Relaxed structures: Mo2SSe3

In Mo2SSe3, one Mo atom in 8 (site 3 of 4) was replaced by Cr or Fe. All runs used one cell of 24 atoms, in which the atoms and the lattice relaxed.

Mo2SSe3 (Pmm2), relaxed in r2SCAN+rVV10:
{"group": "Pmm2", "cell": {"a": 3.271, "b": 12.964, "c": 5.664}, "sites": [["Mo", "1a", 0, 0, 0.8402], ["Mo", "1b", 0, 0.5, 0.1667], ["Mo", "1c", 0.5, 0, 0.3272], ["Mo", "1d", 0.5, 0.5, 0.6661], ["S", "2g", 0, 0.1184, 0.1674], ["Se", "2g", 0, 0.3714, 0.8334], ["Se", "2h", 0.5, 0.1279, 0.6664], ["Se", "2h", 0.5, 0.3711, 0.3327]]}

Cr substituting for Mo (site 3 of 4) in Mo2SSe3 (Pmm2), 1 in 8, relaxed in r2SCAN+rVV10:
{"group": "Amm2", "cell": {"a": 12.913, "b": 6.519, "c": 11.29}, "sites": [["Cr", "2a", 0, 0, 0.5797], ["Mo", "2a", 0, 0, 0.0798], ["Mo", "2b", 0.5, 0, 0.4159], ["Mo", "2b", 0.5, 0, 0.916], ["Mo", "4d", 0, 0.2497, 0.838], ["Mo", "4e", 0.5, 0.25, 0.1662], ["S", "4c", 0.1159, 0, 0.4222], ["S", "4c", 0.1197, 0, 0.9169], ["Se", "4c", 0.3705, 0, 0.0827], ["Se", "4c", 0.3707, 0, 0.5826], ["Se", "8f", 0.1249, 0.2426, 0.665], ["Se", "8f", 0.3702, 0.2499, 0.3329]]}

Cr substituting for Mo (site 3 of 4) in Mo2SSe3 (Pmm2), 1 in 8, relaxed in rVV10:
{"group": "Amm2", "cell": {"a": 12.927, "b": 6.617, "c": 11.46}, "sites": [["Cr", "2a", 0, 0, 0.5791], ["Mo", "2a", 0, 0, 0.0792], ["Mo", "2b", 0.5, 0, 0.4162], ["Mo", "2b", 0.5, 0, 0.9163], ["Mo", "4d", 0, 0.2498, 0.838], ["Mo", "4e", 0.5, 0.25, 0.6666], ["S", "4c", 0.1175, 0, 0.4217], ["S", "4c", 0.1211, 0, 0.9165], ["Se", "4c", 0.3683, 0, 0.083], ["Se", "4c", 0.3685, 0, 0.5828], ["Se", "8f", 0.1269, 0.2429, 0.6647], ["Se", "8f", 0.368, 0.2499, 0.3333]]}

Fe substituting for Mo (site 3 of 4) in Mo2SSe3 (Pmm2), 1 in 8, spin-polarized, relaxed in r2SCAN+rVV10:
{"group": "Amm2", "cell": {"a": 12.867, "b": 6.54, "c": 11.376}, "sites": [["Fe", "2a", 0, 0, 0.4244], ["Mo", "2a", 0, 0, 0.92], ["Mo", "2b", 0.5, 0, 0.0841], ["Mo", "2b", 0.5, 0, 0.5843], ["Mo", "4d", 0, 0.2491, 0.1602], ["Mo", "4e", 0.5, 0.2499, 0.8339], ["S", "4c", 0.1171, 0, 0.5811], ["S", "4c", 0.1198, 0, 0.0815], ["Se", "4c", 0.3705, 0, 0.9175], ["Se", "4c", 0.3707, 0, 0.4177], ["Se", "8f", 0.1245, 0.2437, 0.3333], ["Se", "8f", 0.3703, 0.25, 0.1674]]}

Fe substituting for Mo (site 3 of 4) in Mo2SSe3 (Pmm2), 1 in 8, spin-polarized, relaxed in rVV10:
{"group": "Amm2", "cell": {"a": 12.881, "b": 6.633, "c": 11.538}, "sites": [["Fe", "2a", 0, 0, 0.4255], ["Mo", "2a", 0, 0, 0.9199], ["Mo", "2b", 0.5, 0, 0.0845], ["Mo", "2b", 0.5, 0, 0.5848], ["Mo", "4d", 0, 0.2496, 0.1592], ["Mo", "4e", 0.5, 0.2499, 0.8342], ["S", "4c", 0.1182, 0, 0.5799], ["S", "4c", 0.1215, 0, 0.0811], ["Se", "4c", 0.3682, 0, 0.9179], ["Se", "4c", 0.3686, 0, 0.4182], ["Se", "8f", 0.1259, 0.2425, 0.3333], ["Se", "8f", 0.3679, 0.25, 0.1678]]}
